Trigonal Dy2Fe15Co2 from first principles

The starting structure is that of Ce2Fe12Co5 (R-3m), with Ce replaced by Dy, and the Co on one of its sites replaced by Fe.

VASP relaxed the atoms and the lattice in PBE, with PBE PAW potentials (Fe_pv, Co, Dy_3), a 520 eV cutoff, Gaussian smearing of 0.1 eV and 4×4×4 k-points along the computed cell's own vectors. The spins are collinear and spin–orbit coupling is left out, so no moment has an orbital part. An atom's moment is the part within a sphere round it, so the atoms' moments needn't add up to the cell's. In a test, such moments on V to Ni lay typically 0.2 to 0.4 μB from measured ordered moments.

Computing times, on virtual CPUs of a shared Intel Xeon server
Method | k-points | Work | Runs | Total CPU time
PBE (VASP) | 4×4×4 | 1 cell of 19 atoms, relaxed | 2 | 70 min
A total includes any relaxation, mostly from another method's geometry, and further runs for band edges, spin states, other properties or references, whose cells and meshes can differ.

The 4f electrons of Dy are frozen in the core, as in Dy³⁺, so no computed moment includes theirs. By Hund's rules the free ion has 10 μB, from spin and orbit together, and a crystal's field can lower that. The PBE formation energy is against the pure elements, each relaxed by the same method, and has no fitted corrections. In a test on known compounds, such values lay typically 0.05 eV per atom from measured enthalpies, and over 0.18 in one case of ten. It doesn't show whether the crystal is stable against other compounds.

Property | Method and value
Net spin moment of the 19-atom cell, without the 4f electrons of Dy | PBE gives 36.92 μB
Formation energy | PBE gives −0.007 eV/atom
Volume | PBE gives 13.33 Å³ per atom

In PBE the state given has antiparallel spins that don't cancel, and no gap or one of under 0.1 eV. Its spins started with sizes of 3 μB on Fe and 2.5 μB on Co. The crystal was relaxed from a start with parallel spins. No other order was tried, so the true one is left open. The relaxation kept the symmetry of the atoms and their starting spins. Any distortions of under 0.02 Å were then averaged out.

The crystal is trigonal (R-3m). Its 19-atom cell in fractional coordinates:
a, b, c = 6.382, 6.382, 6.382 Å; α, β, γ = 82.17°, 82.17°, 82.17°
Fe 0.2994 0 0.7006
Fe 0.7006 0.2994 0
Fe 0 0.7006 0.2994
Fe 0.2994 0.7006 0
Fe 0 0.2994 0.7006
Fe 0.7006 0 0.2994
Fe 0.3411 0.8425 0.3411
Fe 0.3411 0.3411 0.8425
Fe 0.8425 0.3411 0.3411
Fe 0.6589 0.1575 0.6589
Fe 0.6589 0.6589 0.1575
Fe 0.1575 0.6589 0.6589
Fe 0 0.5 0
Fe 0 0 0.5
Fe 0.5 0 0
Co 0.9072 0.9072 0.9072
Co 0.0928 0.0928 0.0928
Dy 0.6595 0.6595 0.6595
Dy 0.3405 0.3405 0.3405

Spin moments in μB, without the 4f electrons of Dy, in the same order of atoms:
PBE: 2.46 2.46 2.46 2.46 2.46 2.46 2.27 2.27 2.27 2.27 2.27 2.27 2.17 2.17 2.17 1.76 1.76 −0.44 −0.44